Relaxed structures: CoNi

One point defect at a time was put into CoNi: Co vacancy; Ni vacancy; Co-on-Ni antisite. The perfect cell has 32 atoms. Its lattice was held, and the atoms relaxed.

A neutral Ni vacancy in CoNi (R-3m), 32-atom cell, spin-polarized, relaxed in r2SCAN (VASP):
{"group": "R-3m", "cell": {"a": 9.802, "c": 12.212}, "sites": [["Co", "3b", 0, 0, 0.5], ["Co", "9d", 0, 0.5, 0.5], ["Co", "18g", 0, 0.2505, 0.5], ["Co", "18h", 0.0829, 0.1657, 0.1647], ["Ni", "9e", 0, 0.5, 0], ["Ni", "18f", 0, 0.2465, 0], ["Ni", "18h", 0.0838, 0.1677, 0.6672]]}

A neutral Ni vacancy in CoNi (R-3m), 32-atom cell, spin-polarized, relaxed in PBEsol (Quantum ESPRESSO):
{"group": "R-3m", "cell": {"a": 9.771, "c": 12.058}, "sites": [["Co", "3b", 0, 0, 0.5], ["Co", "9d", 0, 0.5, 0.5], ["Co", "18g", 0, 0.2506, 0.5], ["Co", "18h", 0.0822, 0.1645, 0.1655], ["Ni", "9e", 0, 0.5, 0], ["Ni", "18f", 0, 0.2468, 0], ["Ni", "18h", 0.0837, 0.1675, 0.6664]]}

A neutral Co-on-Ni antisite in CoNi (R-3m), 32-atom cell, spin-polarized, relaxed in r2SCAN (VASP):
{"group": "R-3m", "cell": {"a": 9.802, "c": 12.212}, "sites": [["Co", "3a", 0, 0, 0], ["Co", "3b", 0, 0, 0.5], ["Co", "9d", 0, 0.5, 0.5], ["Co", "18g", 0, 0.2499, 0.5], ["Co", "18h", 0.0832, 0.1664, 0.1667], ["Ni", "9e", 0, 0.5, 0], ["Ni", "18f", 0, 0.2497, 0], ["Ni", "18h", 0.0833, 0.1667, 0.6667]]}

A neutral Co-on-Ni antisite in CoNi (R-3m), 32-atom cell, spin-polarized, relaxed in PBEsol (Quantum ESPRESSO):
{"group": "R-3m", "cell": {"a": 9.771, "c": 12.058}, "sites": [["Co", "3a", 0, 0, 0], ["Co", "3b", 0, 0, 0.5], ["Co", "9d", 0, 0.5, 0.5], ["Co", "18g", 0, 0.25, 0.5], ["Co", "18h", 0.0831, 0.1663, 0.1665], ["Ni", "9e", 0, 0.5, 0], ["Ni", "18f", 0, 0.2494, 0], ["Ni", "18h", 0.0833, 0.1666, 0.6667]]}
